Co4Cu3Al (Cm)

The starting structure is that of Cu (Fm-3m), with 1/2 of the Cu replaced by Co and 1/8 of the Cu replaced by Al in one ordered arrangement.

We optimised the atoms and lattice with plane-wave PBEsol in VASP, keeping the symmetry. We then ran r2SCAN (VASP) and LDA (GPAW) on the result. For comparison we relaxed it with the machine-learned potential MACE-MPA-0.

Computing times, on virtual CPUs of a shared Intel Xeon server
Method | k-points | One run
PBEsol (VASP) | 15×15×4 | not given
LDA (GPAW) | 15×15×4 | 16 min on 8 CPUs
r2SCAN (VASP) | 15×15×4 | not given
MACE-MPA-0 | n/a | under 1 s on 1 CPU
PBEsol+DMFT (w2dynamics) | 14×14×4 | not given
One run is the wall time to compute the 8-atom cell from scratch, at fixed geometry with those k-points, plus any analysis of its bands, orbitals and charges, which differs between methods. DMFT's k-points and times are for primitive cells, which can have fewer atoms, and one run covers its bands and all the iterations of its loop.

Optical values are for the mean permittivity over polarisations, from direct transitions, broadened by 0.1 eV or more, and lack excitons, local fields and phonons. They have a k-mesh of their own (22×22×6), which can leave them a few per cent off. Free electrons have Gaussian fillings of 0.2 eV here, and an assumed damping of 0.1 eV. In tests on known metals, the reflectance of orange or red light was typically 5 points off, but up to 30 in coloured ones such as copper and gold. In tests on known crystals, the index and extinction at 193 nm were typically 0.1 off, and at times 0.6. The density of states is a broadened average over interpolated bands, and can be 20% or more from the value at the Fermi level itself. The spins were started parallel, and another order may lie lower.

The crystal is monoclinic (Cm). Its primitive cell in POSCAR format:
Co4Cu3Al
1.0
4.1343 -1.2686 -0.0439
4.1343 1.2686 -0.0439
-1.5935 0 8.4546
Al Co Cu
1 4 3
Direct
0.7549 0.7549 0.6304
0.9922 0.9922 0.988
0.0028 0.0028 0.507
0.5068 0.5068 0.7557
0.25 0.25 0.8774
0.4979 0.4979 0.2478
0.7448 0.7448 0.121
0.2506 0.2506 0.3728

Property | Method and value
Formation energy (eV/atom) | PBEsol gives −0.011, MACE-MPA-0 gives −0.021
Spin moment per atom (μB) | PBEsol gives 0.64, r2SCAN gives 0.79, LDA gives 0.58
Volume per atom (Å³) | PBEsol gives 11.06, MACE-MPA-0 gives 11.57
Reflectance at 589 nm (%) | PBEsol gives 65.9
Refractive index at 589 nm | PBEsol gives 2.51
Extinction coefficient at 193 nm | PBEsol gives 2.07
Bulk modulus (GPa) | MACE-MPA-0 gives 151
Density of states at E_F (states/eV per atom) | PBEsol gives 1.00, r2SCAN gives 0.65, LDA gives 1.06

It has no band gap in PBEsol, and the states at the Fermi level are mainly Co d. The force field EAM disagrees on the bulk modulus, giving 110 GPa. Dynamical mean-field theory (PBEsol+DMFT in w2dynamics; U = 7.3 eV and J = 0.88 eV on Co d) describes the paramagnet at 600 K. Such results depend on U and J. The paramagnet is a Fermi liquid. It has a mass enhancement of 2.0 and unscreened d moments of up to 0.8 μB.

At 0 K, MACE-MPA-0 finds no imaginary vibration in a supercell of 32 atoms.